Relaxed structures: YNiAl4Ge2

Films of YNiAl4Ge2 with (11-20) faces were cut to different thicknesses. Each has the bulk's composition, and bare surfaces. The in-plane lattice was held at the bulk's, and all atoms relaxed.

The (11-20) surface of YNiAl4Ge2 (R-3m), 4.1 Å film, relaxed in r2SCAN:
16
Lattice="10.5482 0.0136 0 -1.5796 6.871 0 0 0 15.03" pbc="T T F"
Ge 1.402 1.598 6.236
Ge 7.567 5.286 6.236
Al 4.023 2.016 6.484
Al 4.945 4.869 6.484
Ni 5.274 0.007 6.79
Al 7.621 0.376 6.895
Y -0.79 3.436 6.896
Al 1.347 6.508 6.895
Y 0 0 8.134
Al 2.137 3.073 8.135
Al 6.831 3.812 8.135
Ni 4.484 3.442 8.24
Al 5.735 1.433 8.546
Al 3.234 5.452 8.546
Ge 8.357 1.851 8.794
Ge 0.612 5.034 8.794

The (11-20) surface of YNiAl4Ge2 (R-3m), 4.1 Å film, relaxed in PBEsol:
16
Lattice="10.4621 0 0 -1.5756 6.8534 0 0 0 15.03" pbc="T T F"
Ge 1.364 1.587 6.209
Ge 7.522 5.267 6.209
Al 3.997 2.016 6.461
Al 4.889 4.837 6.461
Ni 5.231 0 6.781
Al 7.579 0.377 6.897
Y -0.788 3.427 6.906
Al 1.308 6.476 6.897
Y 0 0 8.124
Al 2.096 3.05 8.133
Al 6.791 3.804 8.133
Ni 4.443 3.427 8.249
Al 5.677 1.411 8.569
Al 3.209 5.443 8.569
Ge 8.31 1.84 8.821
Ge 0.577 5.013 8.821

The (11-20) surface of YNiAl4Ge2 (R-3m), 6.1 Å film, relaxed in r2SCAN:
24
Lattice="10.5482 0.0136 0 -1.5796 6.871 0 0 0 17.0601" pbc="T T F"
Ge 1.454 1.593 6.284
Ge 7.514 5.292 6.284
Al 3.959 2.082 6.63
Y -0.79 3.436 6.563
Al 5.009 4.802 6.63
Ni 5.274 0.007 6.659
Al 7.621 0.409 6.664
Al 1.348 6.475 6.664
Y 0 0 8.53
Al 5.756 1.366 8.53
Ge 8.348 1.973 8.53
Al 2.071 2.755 8.53
Ni 4.484 3.442 8.53
Al 6.897 4.129 8.53
Ge 0.62 4.911 8.53
Al 3.212 5.519 8.53
Ni 5.274 0.007 10.401
Al 7.621 0.409 10.396
Al 3.959 2.082 10.43
Al 5.009 4.802 10.43
Al 1.348 6.475 10.396
Y -0.79 3.436 10.497
Ge 1.454 1.593 10.776
Ge 7.514 5.292 10.776

The (11-20) surface of YNiAl4Ge2 (R-3m), 6.1 Å film, relaxed in PBEsol:
24
Lattice="10.4621 0 0 -1.5756 6.8534 0 0 0 17.0601" pbc="T T F"
Ge 1.406 1.58 6.271
Ge 7.481 5.273 6.271
Al 3.93 2.085 6.6
Y -0.788 3.427 6.571
Al 4.957 4.769 6.6
Ni 5.231 0 6.659
Al 7.578 0.405 6.685
Al 1.309 6.448 6.685
Y 0 0 8.53
Al 5.707 1.363 8.53
Ge 8.303 1.973 8.53
Al 2.03 2.713 8.53
Ni 4.443 3.427 8.53
Al 6.856 4.14 8.53
Ge 0.583 4.881 8.53
Al 3.18 5.491 8.53
Ni 5.231 0 10.401
Al 7.578 0.405 10.375
Al 1.309 6.448 10.375
Al 3.93 2.085 10.46
Y -0.788 3.427 10.489
Al 4.957 4.769 10.46
Ge 1.406 1.58 10.789
Ge 7.481 5.273 10.789

The (11-20) surface of YNiAl4Ge2 (R-3m), 8.1 Å film, relaxed in r2SCAN:
32
Lattice="10.5482 0.0136 0 -1.5796 6.871 0 0 0 19.0901" pbc="T T F"
Ge 1.468 1.645 6.27
Ge 7.501 5.24 6.27
Al 4.037 2.089 6.574
Al 4.931 4.796 6.574
Ni 5.274 0.007 6.705
Al 7.588 0.344 6.741
Y -0.79 3.436 6.666
Al 1.381 6.541 6.741
Y 0 0 8.304
Al 2.125 2.863 8.449
Al 6.844 4.021 8.449
Ni 4.484 3.442 8.508
Al 5.734 1.331 8.59
Ge 8.358 1.95 8.576
Ge 0.611 4.935 8.576
Al 3.235 5.554 8.59
Ge 1.4 1.499 10.514
Al 4.024 2.119 10.5
Al 4.944 4.766 10.5
Ge 7.568 5.386 10.514
Ni 5.274 0.007 10.582
Al 7.634 0.586 10.641
Al 1.335 6.299 10.641
Y -0.79 3.436 10.786
Al 2.171 3.105 12.349
Al 6.798 3.779 12.349
Y 0 0 12.424
Ni 4.484 3.442 12.385
Al 5.721 1.361 12.516
Al 3.248 5.524 12.516
Ge 8.291 1.804 12.821
Ge 0.678 5.08 12.821

The (11-20) surface of YNiAl4Ge2 (R-3m), 8.1 Å film, relaxed in PBEsol:
32
Lattice="10.4621 0 0 -1.5756 6.8534 0 0 0 19.0901" pbc="T T F"
Ge 1.426 1.629 6.248
Ge 7.46 5.225 6.248
Al 4.012 2.071 6.558
Al 4.875 4.782 6.558
Ni 5.231 0 6.712
Al 7.548 0.356 6.746
Y -0.788 3.427 6.687
Al 1.338 6.497 6.746
Y 0 0 8.299
Al 2.084 2.84 8.433
Al 6.803 4.014 8.433
Ni 4.443 3.427 8.496
Al 5.696 1.321 8.6
Ge 8.317 1.945 8.603
Ge 0.57 4.908 8.603
Al 3.191 5.532 8.6
Ge 1.358 1.482 10.487
Al 3.979 2.106 10.49
Al 4.908 4.748 10.49
Ge 7.529 5.372 10.487
Ni 5.231 0 10.594
Al 7.59 0.587 10.657
Al 1.296 6.266 10.657
Y -0.788 3.427 10.791
Al 2.126 3.071 12.344
Al 6.76 3.783 12.344
Y 0 0 12.403
Ni 4.443 3.427 12.379
Al 5.662 1.356 12.532
Al 3.224 5.498 12.532
Ge 8.248 1.798 12.842
Ge 0.639 5.055 12.842

The (11-20) surface of YNiAl4Ge2 (R-3m), 10.2 Å film, relaxed in r2SCAN:
40
Lattice="10.5482 0.0136 0 -1.5796 6.871 0 0 0 21.1201" pbc="T T F"
Ge 1.484 1.642 6.281
Ge 7.485 5.242 6.281
Al 4.016 2.102 6.604
Y -0.79 3.436 6.623
Al 4.953 4.783 6.604
Ni 5.274 0.007 6.685
Al 7.583 0.355 6.703
Al 1.385 6.529 6.703
Y 0 0 8.379
Ge 8.33 1.941 8.533
Al 2.128 2.841 8.493
Al 6.841 4.044 8.493
Ge 0.638 4.944 8.533
Al 5.708 1.335 8.58
Ni 4.484 3.442 8.55
Al 3.26 5.549 8.58
Ni 5.274 0.007 10.56
Al 7.618 0.519 10.56
Ge 1.4 1.506 10.56
Al 4.006 2.142 10.56
Y -0.79 3.436 10.56
Al 4.962 4.742 10.56
Ge 7.569 5.378 10.56
Al 1.351 6.365 10.56
Al 5.708 1.335 12.54
Al 3.26 5.549 12.54
Ge 8.33 1.941 12.587
Al 2.128 2.841 12.627
Ni 4.484 3.442 12.57
Al 6.841 4.044 12.627
Ge 0.638 4.944 12.587
Y 0 0 12.741
Ni 5.274 0.007 14.435
Al 7.583 0.355 14.417
Al 1.385 6.529 14.417
Al 4.016 2.102 14.516
Y -0.79 3.436 14.497
Al 4.953 4.783 14.516
Ge 1.484 1.642 14.84
Ge 7.485 5.242 14.84

The (11-20) surface of YNiAl4Ge2 (R-3m), 10.2 Å film, relaxed in PBEsol:
40
Lattice="10.4621 0 0 -1.5756 6.8534 0 0 0 21.1201" pbc="T T F"
Ge 1.443 1.629 6.267
Ge 7.444 5.224 6.267
Al 3.987 2.09 6.593
Y -0.788 3.427 6.64
Al 4.899 4.763 6.593
Ni 5.231 0 6.687
Al 7.543 0.364 6.708
Al 1.343 6.49 6.708
Y 0 0 8.381
Ge 8.283 1.934 8.549
Al 2.084 2.812 8.489
Al 6.803 4.041 8.489
Ge 0.604 4.919 8.549
Al 5.668 1.329 8.586
Ni 4.443 3.427 8.552
Al 3.219 5.524 8.586
Ni 5.231 0 10.56
Al 7.573 0.515 10.56
Ge 1.349 1.486 10.56
Al 3.96 2.128 10.56
Y -0.788 3.427 10.56
Al 4.927 4.725 10.56
Ge 7.537 5.367 10.56
Al 1.314 6.338 10.56
Al 5.668 1.329 12.534
Al 3.219 5.524 12.534
Ge 8.283 1.934 12.571
Al 2.084 2.812 12.631
Ni 4.443 3.427 12.568
Al 6.803 4.041 12.631
Ge 0.604 4.919 12.571
Y 0 0 12.739
Ni 5.231 0 14.434
Al 7.543 0.364 14.412
Al 1.343 6.49 14.412
Al 3.987 2.09 14.528
Y -0.788 3.427 14.48
Al 4.899 4.763 14.528
Ge 1.443 1.629 14.853
Ge 7.444 5.224 14.853
